Relaxed structures: MoB2

Biaxial strain was applied to MoB2 in the (11-20) plane. Positive strain is tensile. The atoms and the rest of the lattice relaxed, so that the only stress is the imposed one.

MoB2 (P6/mmm), relaxed in WC (GPAW):
{"group": "P6/mmm", "cell": {"a": 3.016, "c": 3.3}, "sites": [["B", "2d", "1/3", "2/3", 0.5], ["Mo", "1a", 0, 0, 0]]}

MoB2 (P6/mmm), relaxed in r2SCAN-L (VASP):
{"group": "P6/mmm", "cell": {"a": 3.011, "c": 3.369}, "sites": [["B", "2d", "1/3", "2/3", 0.5], ["Mo", "1a", 0, 0, 0]]}

MoB2 (P6/mmm), relaxed in r2SCAN+D3(BJ) (our DFT code):
{"group": "P6/mmm", "cell": {"a": 3.007, "c": 3.305}, "sites": [["B", "2d", "1/3", "2/3", 0.5], ["Mo", "1a", 0, 0, 0]]}

MoB2 (P6/mmm), relaxed in HSE06 (our DFT code):
{"group": "P6/mmm", "cell": {"a": 3.009, "c": 3.292}, "sites": [["B", "2d", "1/3", "2/3", 0.5], ["Mo", "1a", 0, 0, 0]]}

MoB2 (P6/mmm), -3% biaxial strain in the (11-20) plane, relaxed in r2SCAN (our DFT code):
{"group": "Cmmm", "cell": {"a": 3.077, "b": 5.068, "c": 3.225}, "sites": [["B", "4j", 0, 0.3323, 0.5], ["Mo", "2a", 0, 0, 0]]}

MoB2 (P6/mmm), -3% biaxial strain in the (11-20) plane, relaxed in PBEsol (our DFT code):
{"group": "Cmmm", "cell": {"a": 3.082, "b": 5.069, "c": 3.183}, "sites": [["B", "4j", 0, 0.3322, 0.5], ["Mo", "2a", 0, 0, 0]]}

MoB2 (P6/mmm), -3% biaxial strain in the (11-20) plane, relaxed in WC (GPAW):
{"group": "Cmmm", "cell": {"a": 3.079, "b": 5.067, "c": 3.201}, "sites": [["B", "4j", 0, 0.3323, 0.5], ["Mo", "2a", 0, 0, 0]]}

MoB2 (P6/mmm), -3% biaxial strain in the (11-20) plane, relaxed in r2SCAN-L (VASP):
{"group": "Cmmm", "cell": {"a": 3.069, "b": 5.058, "c": 3.268}, "sites": [["B", "4j", 0, 0.3322, 0.5], ["Mo", "2a", 0, 0, 0]]}

MoB2 (P6/mmm), -3% biaxial strain in the (11-20) plane, relaxed in r2SCAN+D3(BJ) (our DFT code):
{"group": "Cmmm", "cell": {"a": 3.068, "b": 5.052, "c": 3.206}, "sites": [["B", "4j", 0, 0.3323, 0.5], ["Mo", "2a", 0, 0, 0]]}

MoB2 (P6/mmm), -3% biaxial strain in the (11-20) plane, relaxed in HSE06 (our DFT code):
{"group": "Cmmm", "cell": {"a": 3.069, "b": 5.055, "c": 3.193}, "sites": [["B", "4j", 0, 0.3325, 0.5], ["Mo", "2a", 0, 0, 0]]}

MoB2 (P6/mmm), -3% biaxial strain in the (11-20) plane, relaxed in optB88-vdW (CP2K):
{"group": "Cmmm", "cell": {"a": 3.071, "b": 5.065, "c": 3.3}, "sites": [["B", "4j", 0, 0.3323, 0.5], ["Mo", "2a", 0, 0, 0]]}

MoB2 (P6/mmm), -1.5% biaxial strain in the (11-20) plane, relaxed in r2SCAN (our DFT code):
{"group": "Cmmm", "cell": {"a": 3.044, "b": 5.147, "c": 3.275}, "sites": [["B", "4j", 0, 0.3328, 0.5], ["Mo", "2a", 0, 0, 0]]}

MoB2 (P6/mmm), -1.5% biaxial strain in the (11-20) plane, relaxed in PBEsol (our DFT code):
{"group": "Cmmm", "cell": {"a": 3.046, "b": 5.147, "c": 3.232}, "sites": [["B", "4j", 0, 0.3327, 0.5], ["Mo", "2a", 0, 0, 0]]}

MoB2 (P6/mmm), -1.5% biaxial strain in the (11-20) plane, relaxed in WC (GPAW):
{"group": "Cmmm", "cell": {"a": 3.045, "b": 5.145, "c": 3.25}, "sites": [["B", "4j", 0, 0.3327, 0.5], ["Mo", "2a", 0, 0, 0]]}

MoB2 (P6/mmm), -1.5% biaxial strain in the (11-20) plane, relaxed in r2SCAN-L (VASP):
{"group": "Cmmm", "cell": {"a": 3.038, "b": 5.136, "c": 3.318}, "sites": [["B", "4j", 0, 0.3328, 0.5], ["Mo", "2a", 0, 0, 0]]}

MoB2 (P6/mmm), -1.5% biaxial strain in the (11-20) plane, relaxed in r2SCAN+D3(BJ) (our DFT code):
{"group": "Cmmm", "cell": {"a": 3.035, "b": 5.13, "c": 3.256}, "sites": [["B", "4j", 0, 0.3328, 0.5], ["Mo", "2a", 0, 0, 0]]}

MoB2 (P6/mmm), -1.5% biaxial strain in the (11-20) plane, relaxed in HSE06 (our DFT code):
{"group": "Cmmm", "cell": {"a": 3.037, "b": 5.133, "c": 3.243}, "sites": [["B", "4j", 0, 0.3329, 0.5], ["Mo", "2a", 0, 0, 0]]}

MoB2 (P6/mmm), -1.5% biaxial strain in the (11-20) plane, relaxed in optB88-vdW (CP2K):
{"group": "Cmmm", "cell": {"a": 3.041, "b": 5.143, "c": 3.351}, "sites": [["B", "4j", 0, 0.3329, 0.5], ["Mo", "2a", 0, 0, 0]]}

MoB2 (P6/mmm), +1.5% biaxial strain in the (11-20) plane, relaxed in r2SCAN (our DFT code):
{"group": "Cmmm", "cell": {"a": 2.992, "b": 5.304, "c": 3.374}, "sites": [["B", "4j", 0, 0.3338, 0.5], ["Mo", "2a", 0, 0, 0]]}

MoB2 (P6/mmm), +1.5% biaxial strain in the (11-20) plane, relaxed in PBEsol (our DFT code):
{"group": "Cmmm", "cell": {"a": 2.991, "b": 5.304, "c": 3.331}, "sites": [["B", "4j", 0, 0.334, 0.5], ["Mo", "2a", 0, 0, 0]]}

MoB2 (P6/mmm), +1.5% biaxial strain in the (11-20) plane, relaxed in WC (GPAW):
{"group": "Cmmm", "cell": {"a": 2.99, "b": 5.302, "c": 3.349}, "sites": [["B", "4j", 0, 0.334, 0.5], ["Mo", "2a", 0, 0, 0]]}

MoB2 (P6/mmm), +1.5% biaxial strain in the (11-20) plane, relaxed in r2SCAN-L (VASP):
{"group": "Cmmm", "cell": {"a": 2.987, "b": 5.293, "c": 3.42}, "sites": [["B", "4j", 0, 0.3338, 0.5], ["Mo", "2a", 0, 0, 0]]}

MoB2 (P6/mmm), +1.5% biaxial strain in the (11-20) plane, relaxed in r2SCAN+D3(BJ) (our DFT code):
{"group": "Cmmm", "cell": {"a": 2.983, "b": 5.287, "c": 3.355}, "sites": [["B", "4j", 0, 0.3339, 0.5], ["Mo", "2a", 0, 0, 0]]}

MoB2 (P6/mmm), +1.5% biaxial strain in the (11-20) plane, relaxed in HSE06 (our DFT code):
{"group": "Cmmm", "cell": {"a": 2.984, "b": 5.289, "c": 3.342}, "sites": [["B", "4j", 0, 0.3339, 0.5], ["Mo", "2a", 0, 0, 0]]}

MoB2 (P6/mmm), +1.5% biaxial strain in the (11-20) plane, relaxed in optB88-vdW (CP2K):
{"group": "Cmmm", "cell": {"a": 2.992, "b": 5.3, "c": 3.453}, "sites": [["B", "4j", 0, 0.3338, 0.5], ["Mo", "2a", 0, 0, 0]]}

MoB2 (P6/mmm), +3% biaxial strain in the (11-20) plane, relaxed in r2SCAN (our DFT code):
{"group": "Cmmm", "cell": {"a": 2.97, "b": 5.382, "c": 3.424}, "sites": [["B", "4j", 0, 0.3344, 0.5], ["Mo", "2a", 0, 0, 0]]}

MoB2 (P6/mmm), +3% biaxial strain in the (11-20) plane, relaxed in PBEsol (our DFT code):
{"group": "Cmmm", "cell": {"a": 2.968, "b": 5.383, "c": 3.38}, "sites": [["B", "4j", 0, 0.3347, 0.5], ["Mo", "2a", 0, 0, 0]]}

MoB2 (P6/mmm), +3% biaxial strain in the (11-20) plane, relaxed in WC (GPAW):
{"group": "Cmmm", "cell": {"a": 2.967, "b": 5.38, "c": 3.399}, "sites": [["B", "4j", 0, 0.3347, 0.5], ["Mo", "2a", 0, 0, 0]]}

MoB2 (P6/mmm), +3% biaxial strain in the (11-20) plane, relaxed in r2SCAN-L (VASP):
{"group": "Cmmm", "cell": {"a": 2.965, "b": 5.371, "c": 3.47}, "sites": [["B", "4j", 0, 0.3344, 0.5], ["Mo", "2a", 0, 0, 0]]}

MoB2 (P6/mmm), +3% biaxial strain in the (11-20) plane, relaxed in r2SCAN+D3(BJ) (our DFT code):
{"group": "Cmmm", "cell": {"a": 2.961, "b": 5.365, "c": 3.405}, "sites": [["B", "4j", 0, 0.3344, 0.5], ["Mo", "2a", 0, 0, 0]]}

MoB2 (P6/mmm), +3% biaxial strain in the (11-20) plane, relaxed in HSE06 (our DFT code):
{"group": "Cmmm", "cell": {"a": 2.961, "b": 5.367, "c": 3.391}, "sites": [["B", "4j", 0, 0.3347, 0.5], ["Mo", "2a", 0, 0, 0]]}

MoB2 (P6/mmm), +3% biaxial strain in the (11-20) plane, relaxed in optB88-vdW (CP2K):
{"group": "Cmmm", "cell": {"a": 2.97, "b": 5.378, "c": 3.504}, "sites": [["B", "4j", 0, 0.3343, 0.5], ["Mo", "2a", 0, 0, 0]]}

MoB2 (P6/mmm), +3% biaxial strain in the (11-20) plane, other dimensions held, relaxed in r2SCAN (our DFT code):
{"group": "Cmmm", "cell": {"a": 3.017, "b": 5.382, "c": 3.424}, "sites": [["B", "4j", 0, 0.3339, 0.5], ["Mo", "2a", 0, 0, 0]]}

MoB2 (P6/mmm), +3% biaxial strain in the (11-20) plane, other dimensions held, relaxed in PBEsol (our DFT code):
{"group": "Cmmm", "cell": {"a": 3.017, "b": 5.383, "c": 3.38}, "sites": [["B", "4j", 0, 0.3341, 0.5], ["Mo", "2a", 0, 0, 0]]}

MoB2 (P6/mmm), +3% biaxial strain in the (11-20) plane, other dimensions held, relaxed in WC (GPAW):
{"group": "Cmmm", "cell": {"a": 3.016, "b": 5.38, "c": 3.399}, "sites": [["B", "4j", 0, 0.3341, 0.5], ["Mo", "2a", 0, 0, 0]]}

MoB2 (P6/mmm), +3% biaxial strain in the (11-20) plane, other dimensions held, relaxed in r2SCAN-L (VASP):
{"group": "Cmmm", "cell": {"a": 3.011, "b": 5.371, "c": 3.47}, "sites": [["B", "4j", 0, 0.3339, 0.5], ["Mo", "2a", 0, 0, 0]]}

MoB2 (P6/mmm), +3% biaxial strain in the (11-20) plane, other dimensions held, relaxed in r2SCAN+D3(BJ) (our DFT code):
{"group": "Cmmm", "cell": {"a": 3.007, "b": 5.365, "c": 3.405}, "sites": [["B", "4j", 0, 0.3339, 0.5], ["Mo", "2a", 0, 0, 0]]}

MoB2 (P6/mmm), +3% biaxial strain in the (11-20) plane, other dimensions held, relaxed in HSE06 (our DFT code):
{"group": "Cmmm", "cell": {"a": 3.009, "b": 5.367, "c": 3.391}, "sites": [["B", "4j", 0, 0.3341, 0.5], ["Mo", "2a", 0, 0, 0]]}

MoB2 (P6/mmm), +3% biaxial strain in the (11-20) plane, other dimensions held, relaxed in optB88-vdW (CP2K):
{"group": "Cmmm", "cell": {"a": 3.015, "b": 5.378, "c": 3.504}, "sites": [["B", "4j", 0, 0.3339, 0.5], ["Mo", "2a", 0, 0, 0]]}
